Relaxed structures: Ag2Al

Biaxial strain was applied to Ag2Al in the (001) plane. Positive strain is tensile. Indices refer to the conventional cell of the ordered crystal (Pmmn). On the cubic axes of the simpler crystal in which Al and Ag aren't told apart, (001) is of the type {110}. The atoms and the rest of the lattice relaxed, so that the only stress is the imposed one.

Ag2Al (Pmmn), relaxed in r2SCAN (VASP):
{"group": "Pmmn", "origin": 2, "cell": {"a": 2.968, "b": 3.961, "c": 8.509}, "sites": [["Ag", "2a", 0.25, 0.25, 0.2668], ["Ag", "2a", 0.25, 0.25, 0.9138], ["Al", "2a", 0.25, 0.25, 0.588]]}

Ag2Al (Pmmn), relaxed in PBEsol (VASP):
{"group": "Pmmn", "origin": 2, "cell": {"a": 2.96, "b": 3.942, "c": 8.387}, "sites": [["Ag", "2a", 0.25, 0.25, 0.2657], ["Ag", "2a", 0.25, 0.25, 0.9149], ["Al", "2a", 0.25, 0.25, 0.5908]]}

Ag2Al (Pmmn), relaxed in LDA (SIESTA):
{"group": "Pmmn", "origin": 2, "cell": {"a": 2.921, "b": 3.895, "c": 8.28}, "sites": [["Ag", "2a", 0.25, 0.25, 0.2644], ["Ag", "2a", 0.25, 0.25, 0.9153], ["Al", "2a", 0.25, 0.25, 0.5914]]}

Ag2Al (Pmmn), -0.5% biaxial strain in the (001) plane, relaxed in r2SCAN (VASP):
{"group": "Pmmn", "origin": 2, "cell": {"a": 2.953, "b": 3.941, "c": 8.552}, "sites": [["Ag", "2a", 0.25, 0.25, 0.2669], ["Ag", "2a", 0.25, 0.25, 0.9137], ["Al", "2a", 0.25, 0.25, 0.5876]]}

Ag2Al (Pmmn), -0.5% biaxial strain in the (001) plane, relaxed in PBEsol (VASP):
{"group": "Pmmn", "origin": 2, "cell": {"a": 2.945, "b": 3.923, "c": 8.427}, "sites": [["Ag", "2a", 0.25, 0.25, 0.2657], ["Ag", "2a", 0.25, 0.25, 0.9147], ["Al", "2a", 0.25, 0.25, 0.5904]]}

Ag2Al (Pmmn), -0.5% biaxial strain in the (001) plane, relaxed in LDA (SIESTA):
{"group": "Pmmn", "origin": 2, "cell": {"a": 2.906, "b": 3.875, "c": 8.323}, "sites": [["Ag", "2a", 0.25, 0.25, 0.2644], ["Ag", "2a", 0.25, 0.25, 0.9153], ["Al", "2a", 0.25, 0.25, 0.5911]]}

Ag2Al (Pmmn), -1% biaxial strain in the (001) plane, relaxed in r2SCAN (VASP):
{"group": "Pmmn", "origin": 2, "cell": {"a": 2.938, "b": 3.921, "c": 8.594}, "sites": [["Ag", "2a", 0.25, 0.25, 0.267], ["Ag", "2a", 0.25, 0.25, 0.9136], ["Al", "2a", 0.25, 0.25, 0.5872]]}

Ag2Al (Pmmn), -1% biaxial strain in the (001) plane, relaxed in PBEsol (VASP):
{"group": "Pmmn", "origin": 2, "cell": {"a": 2.93, "b": 3.903, "c": 8.47}, "sites": [["Ag", "2a", 0.25, 0.25, 0.2658], ["Ag", "2a", 0.25, 0.25, 0.9146], ["Al", "2a", 0.25, 0.25, 0.59]]}

Ag2Al (Pmmn), -1% biaxial strain in the (001) plane, relaxed in LDA (SIESTA):
{"group": "Pmmn", "origin": 2, "cell": {"a": 2.891, "b": 3.855, "c": 8.365}, "sites": [["Ag", "2a", 0.25, 0.25, 0.2645], ["Ag", "2a", 0.25, 0.25, 0.9152], ["Al", "2a", 0.25, 0.25, 0.5907]]}

Ag2Al (Pmmn), -1.5% biaxial strain in the (001) plane, relaxed in r2SCAN (VASP):
{"group": "Pmmn", "origin": 2, "cell": {"a": 2.923, "b": 3.902, "c": 8.637}, "sites": [["Ag", "2a", 0.25, 0.25, 0.2671], ["Ag", "2a", 0.25, 0.25, 0.9135], ["Al", "2a", 0.25, 0.25, 0.5868]]}

Ag2Al (Pmmn), -1.5% biaxial strain in the (001) plane, relaxed in PBEsol (VASP):
{"group": "Pmmn", "origin": 2, "cell": {"a": 2.915, "b": 3.883, "c": 8.513}, "sites": [["Ag", "2a", 0.25, 0.25, 0.2658], ["Ag", "2a", 0.25, 0.25, 0.9144], ["Al", "2a", 0.25, 0.25, 0.5895]]}

Ag2Al (Pmmn), -1.5% biaxial strain in the (001) plane, relaxed in LDA (SIESTA):
{"group": "Pmmn", "origin": 2, "cell": {"a": 2.876, "b": 3.836, "c": 8.406}, "sites": [["Ag", "2a", 0.25, 0.25, 0.2647], ["Ag", "2a", 0.25, 0.25, 0.9151], ["Al", "2a", 0.25, 0.25, 0.5902]]}

Ag2Al (Pmmn), -1.5% biaxial strain in the (001) plane, other dimensions held, relaxed in r2SCAN (VASP):
{"group": "Pmmn", "origin": 2, "cell": {"a": 2.923, "b": 3.902, "c": 8.51}, "sites": [["Ag", "2a", 0.25, 0.25, 0.2668], ["Ag", "2a", 0.25, 0.25, 0.9136], ["Al", "2a", 0.25, 0.25, 0.5872]]}

Ag2Al (Pmmn), -1.5% biaxial strain in the (001) plane, other dimensions held, relaxed in PBEsol (VASP):
{"group": "Pmmn", "origin": 2, "cell": {"a": 2.915, "b": 3.883, "c": 8.385}, "sites": [["Ag", "2a", 0.25, 0.25, 0.2657], ["Ag", "2a", 0.25, 0.25, 0.9145], ["Al", "2a", 0.25, 0.25, 0.5899]]}

Ag2Al (Pmmn), -1.5% biaxial strain in the (001) plane, other dimensions held, relaxed in LDA (SIESTA):
{"group": "Pmmn", "origin": 2, "cell": {"a": 2.876, "b": 3.836, "c": 8.28}, "sites": [["Ag", "2a", 0.25, 0.25, 0.2647], ["Ag", "2a", 0.25, 0.25, 0.915], ["Al", "2a", 0.25, 0.25, 0.5904]]}
